Relaxed structures: Ge3Si3N8

In Ge3Si3N8, one N atom in 16 (site 7 of 8) was replaced by C, O or S. All runs used one cell of 28 atoms, in which the atoms and the lattice relaxed.

C substituting for N (site 7 of 8) in Ge3Si3N8 (Pm), 1 in 16, spin-polarized, relaxed in r2SCAN (VASP):
28
Lattice="0 -6.0245 0 7.8674 0 0.017 3.9483 3.0122 6.8069" pbc="T T T"
N 5.389 -3.004 0.208
N 5.389 -0.009 0.208
Si 5.321 -4.518 1.158
Si 5.412 -1.506 1.185
Ge 2.237 -4.518 1.609
Ge 2.297 -1.506 1.597
N 1.357 -2.995 2.069
N 1.357 -0.017 2.069
N 3.952 -4.518 2.225
N 4.013 -1.506 2.226
C 6.793 -4.518 2.273
N 6.819 -1.506 2.266
Si 7.645 -2.968 2.799
Si 7.645 -0.044 2.799
Ge 4.157 -1.506 4.049
Ge 4.139 1.506 4.046
N 7.946 -2.982 4.513
N 7.946 -0.03 4.513
N 5.018 -3.018 4.552
N 5.018 0.006 4.552
N 10.329 -1.506 4.821
N 10.313 1.506 4.817
Si 9.515 -3.011 5.263
Si 9.515 -0.001 5.263
Ge 6.496 -3.01 5.618
Ge 6.496 -0.002 5.618
N 6.44 -1.506 6.616
N 6.465 1.506 6.604

C substituting for N (site 7 of 8) in Ge3Si3N8 (Pm), 1 in 16, spin-polarized, relaxed in PBE (GPAW):
28
Lattice="0 -6.0951 0 7.9577 0 0.0147 3.9914 3.0476 6.8871" pbc="T T T"
N 5.455 -3.039 0.207
N 5.455 -0.009 0.207
Si 5.384 -4.571 1.171
Si 5.471 -1.524 1.194
Ge 2.256 -4.571 1.633
Ge 2.315 -1.524 1.622
N 1.358 -3.03 2.094
N 1.358 -0.017 2.094
N 3.997 -4.571 2.247
N 4.058 -1.524 2.248
C 6.863 -4.571 2.301
N 6.889 -1.524 2.291
Si 7.718 -3.007 2.83
Si 7.718 -0.041 2.83
Ge 4.205 -1.524 4.095
Ge 4.189 1.524 4.09
N 5.083 -3.054 4.599
N 8.041 -3.016 4.562
N 5.083 0.006 4.599
N 8.041 -0.031 4.562
N 10.447 -1.524 4.876
N 10.431 1.524 4.872
Si 9.626 -3.046 5.323
Si 9.626 -0.001 5.323
Ge 6.577 -3.045 5.686
Ge 6.577 -0.002 5.686
N 6.52 -1.524 6.698
N 6.543 1.524 6.687

O substituting for N (site 7 of 8) in Ge3Si3N8 (Pm), 1 in 16, relaxed in r2SCAN (VASP):
28
Lattice="0 -6.0495 0 7.8619 0 -0.0248 3.9094 3.0248 6.7736" pbc="T T T"
N 5.419 -3.031 0.2
N 5.419 0.006 0.2
Si 5.313 -4.537 1.127
Si 5.371 -1.512 1.159
Ge 2.245 -4.537 1.587
Ge 2.261 -1.512 1.572
N 1.305 -3.023 2.013
N 1.305 -0.002 2.013
N 3.979 -4.537 2.221
O 6.769 -4.537 2.212
N 3.984 -1.512 2.205
N 6.774 -1.512 2.228
Si 7.62 -2.96 2.736
Si 7.62 -0.064 2.736
Ge 4.121 -1.512 4.033
Ge 4.115 1.512 4.056
N 7.909 -3.024 4.435
N 7.909 -0.001 4.435
N 4.968 -3.025 4.558
N 4.968 0 4.558
N 10.274 -1.512 4.753
N 10.27 1.512 4.766
Si 9.481 -3.021 5.204
Si 9.481 -0.003 5.204
Ge 6.472 -3.023 5.573
Ge 6.472 -0.002 5.573
N 6.491 -1.512 6.569
N 6.486 1.512 6.556

O substituting for N (site 7 of 8) in Ge3Si3N8 (Pm), 1 in 16, relaxed in PBE (GPAW):
28
Lattice="0 -6.1165 0 7.9733 0 -0.0236 3.9661 3.0582 6.8536" pbc="T T T"
N 5.494 -3.063 0.197
N 5.494 0.005 0.197
Si 5.367 -4.587 1.131
Si 5.443 -1.529 1.169
Ge 2.271 -4.587 1.615
Ge 2.296 -1.529 1.598
N 1.307 -3.053 2.024
N 1.307 -0.005 2.024
O 6.85 -4.587 2.236
N 4.048 -1.529 2.235
N 4.03 -4.587 2.252
N 6.864 -1.529 2.254
Si 7.722 -2.994 2.766
Si 7.722 -0.064 2.766
Ge 4.182 -1.529 4.088
Ge 4.174 1.529 4.111
N 8.027 -3.054 4.482
N 8.027 -0.005 4.482
N 5.039 -3.058 4.63
N 5.039 0 4.63
N 10.416 -1.529 4.805
N 10.411 1.529 4.82
Si 9.614 -3.054 5.262
Si 9.614 -0.004 5.262
Ge 6.576 -3.056 5.642
Ge 6.576 -0.002 5.642
N 6.616 1.529 6.641
N 6.622 -1.529 6.659

S substituting for N (site 7 of 8) in Ge3Si3N8 (Pm), 1 in 16, relaxed in r2SCAN (VASP):
28
Lattice="0 -6.1475 0 8.0403 0 -0.0468 3.9798 3.0737 6.7191" pbc="T T T"
N 5.356 -3.028 0.143
N 5.356 -0.046 0.143
Si 4.768 -4.611 0.778
Si 5.45 -1.537 1.133
Ge 2.155 -4.611 1.636
Ge 2.409 -1.537 1.561
S 6.888 -4.611 1.967
N 1.399 -2.976 2.012
N 1.399 -0.098 2.012
N 6.938 -1.537 2.143
N 4.109 -1.537 2.24
N 3.898 -4.611 2.255
Si 7.891 -2.895 2.681
Si 7.891 -0.179 2.681
Ge 4.219 -1.537 4.082
Ge 4.229 1.537 4.074
N 8.134 -3.041 4.37
N 8.134 -0.033 4.37
N 5.081 -3.055 4.623
N 5.081 -0.019 4.623
N 10.524 -1.537 4.755
N 10.522 1.537 4.75
Si 9.705 -3.086 5.144
Si 9.705 0.012 5.144
Ge 6.687 -3.078 5.509
Ge 6.687 0.004 5.509
N 6.66 1.537 6.48
N 7.007 -1.537 6.597

S substituting for N (site 7 of 8) in Ge3Si3N8 (Pm), 1 in 16, relaxed in PBE (GPAW):
28
Lattice="0 -6.2116 0 8.1496 0 -0.041 4.0392 3.1058 6.803" pbc="T T T"
N 5.435 -3.062 0.142
N 5.435 -0.044 0.142
Si 4.836 -4.659 0.785
Si 5.521 -1.553 1.143
Ge 2.44 -1.553 1.585
Ge 2.202 -4.659 1.679
S 6.975 -4.659 1.998
N 1.405 -3.013 2.025
N 1.405 -0.093 2.025
N 7.025 -1.553 2.171
N 3.969 -4.659 2.288
N 4.167 -1.553 2.266
Si 7.993 -2.924 2.719
Si 7.993 -0.182 2.719
Ge 4.28 -1.553 4.135
Ge 4.295 1.553 4.139
N 8.25 -3.07 4.424
N 8.25 -0.035 4.424
N 5.151 -3.085 4.703
N 5.151 -0.021 4.703
N 10.665 -1.553 4.808
N 10.66 1.553 4.804
Si 9.839 -3.117 5.204
Si 9.839 0.011 5.204
Ge 6.788 -3.105 5.585
Ge 6.788 -0.001 5.585
N 6.774 1.553 6.566
N 7.116 -1.553 6.699
